Relaxed structures: In2GaN3

Biaxial strain was applied to In2GaN3 in the (0001) plane. Positive strain is tensile. Indices refer to the conventional cell of the ordered crystal (P-3m1). On the cubic axes of the simpler crystal in which Ga and In aren't told apart, (0001) is of the type {111}. The atoms and the rest of the lattice relaxed, so that the only stress is the imposed one.

In2GaN3 (P-3m1), -2% biaxial strain in the (0001) plane, relaxed in PBEsol (VASP):
{"group": "P-3m1", "cell": {"a": 3.125, "c": 7.922}, "sites": [["Ga", "1a", 0, 0, 0], ["In", "2d", "1/3", "2/3", 0.6744], ["N", "1b", 0, 0, 0.5], ["N", "2d", "1/3", "2/3", 0.1473]]}

In2GaN3 (P-3m1), -1% biaxial strain in the (0001) plane, relaxed in PBEsol (VASP):
{"group": "P-3m1", "cell": {"a": 3.157, "c": 7.882}, "sites": [["Ga", "1a", 0, 0, 0], ["In", "2d", "1/3", "2/3", 0.6743], ["N", "1b", 0, 0, 0.5], ["N", "2d", "1/3", "2/3", 0.1476]]}

In2GaN3 (P-3m1), +1% biaxial strain in the (0001) plane, relaxed in PBEsol (VASP):
{"group": "P-3m1", "cell": {"a": 3.221, "c": 7.803}, "sites": [["Ga", "1a", 0, 0, 0], ["In", "2d", "1/3", "2/3", 0.6741], ["N", "1b", 0, 0, 0.5], ["N", "2d", "1/3", "2/3", 0.1482]]}

In2GaN3 (P-3m1), +2% biaxial strain in the (0001) plane, relaxed in PBEsol (VASP):
{"group": "P-3m1", "cell": {"a": 3.253, "c": 7.765}, "sites": [["Ga", "1a", 0, 0, 0], ["In", "2d", "1/3", "2/3", 0.674], ["N", "1b", 0, 0, 0.5], ["N", "2d", "1/3", "2/3", 0.1484]]}

In2GaN3 (P-3m1), +2% biaxial strain in the (0001) plane, other dimensions held, relaxed in PBEsol (VASP):
{"group": "P-3m1", "cell": {"a": 3.253, "c": 7.842}, "sites": [["Ga", "1a", 0, 0, 0], ["In", "2d", "1/3", "2/3", 0.674], ["N", "1b", 0, 0, 0.5], ["N", "2d", "1/3", "2/3", 0.1485]]}
